GaAl3B2P6 (Cm)

The starting structure is that of AlP (P6_3mc), with 1/6 of the Al replaced by Ga and 1/3 of the Al replaced by B in one ordered arrangement.

The geometry is from PBE (VASP, 520 eV cutoff) under symmetry constraints. Single-point runs followed with the hybrid HSE06@PBE (GPAW). Values from the machine-learned potential PET-MAD-S 1.6 follow a separate relaxation.

Computing times, on virtual CPUs of a shared server
Method | k-points | One run
PBE (VASP) | 8×8×3 | not given
MS2 (VASP) | 8×8×3 | not given
HSE06@PBE (GPAW) | 4×4×2 | 3.9 min on 2 CPUs
PET-MAD-S 1.6 | n/a | under 1 s on 1 CPU
One run is the wall time to compute the 12-atom cell from scratch, at fixed geometry with those k-points, plus any analysis of its bands, orbitals and charges, which differs between methods.

The formation energy's elemental references include orthorhombic P.

Property | Method and value
Band gap (eV) | PBE gives 0.71, HSE06@PBE gives 1.45
Formation energy (eV/atom) | PBE gives −0.335, PET-MAD-S 1.6 gives −0.410
Volume per atom (Å³) | PBE gives 17.48, PET-MAD-S 1.6 gives 17.30
Bulk modulus (GPa) | PET-MAD-S 1.6 gives 98
Harmonic-mean electron mass (m_e) | PBE gives 0.338

In PBE the gap is direct; the valence edge is mainly P p; the conduction edge is mainly B s and P s.

At 0 K, PET-MAD-S 1.6 finds no imaginary vibration in a supercell of 24 atoms.

data_GaAl3B2P6
_symmetry_space_group_name_H-M 'Cm'
_symmetry_Int_Tables_number 8
_cell_length_a 13.714
_cell_length_b 3.612
_cell_length_c 8.767
_cell_angle_alpha 90
_cell_angle_beta 104.98
_cell_angle_gamma 90
loop_
_atom_site_label
_atom_site_fract_x
_atom_site_fract_y
_atom_site_fract_z
B1 0.6168 0 0.7085
B2 0.2151 0 0.4526
Al1 0.891 0 0.7719
Al2 0.5653 0 0.1116
Al3 0.2707 0 0.0547
P1 0.0342 0 0.6629
P2 0.7253 0 0.5849
P3 0.3267 0 0.3363
P4 0.0846 0 0.2855
P5 0.6725 0 0.9434
P6 0.4056 0 0.9411
Ga1 0.9421 0 0.3967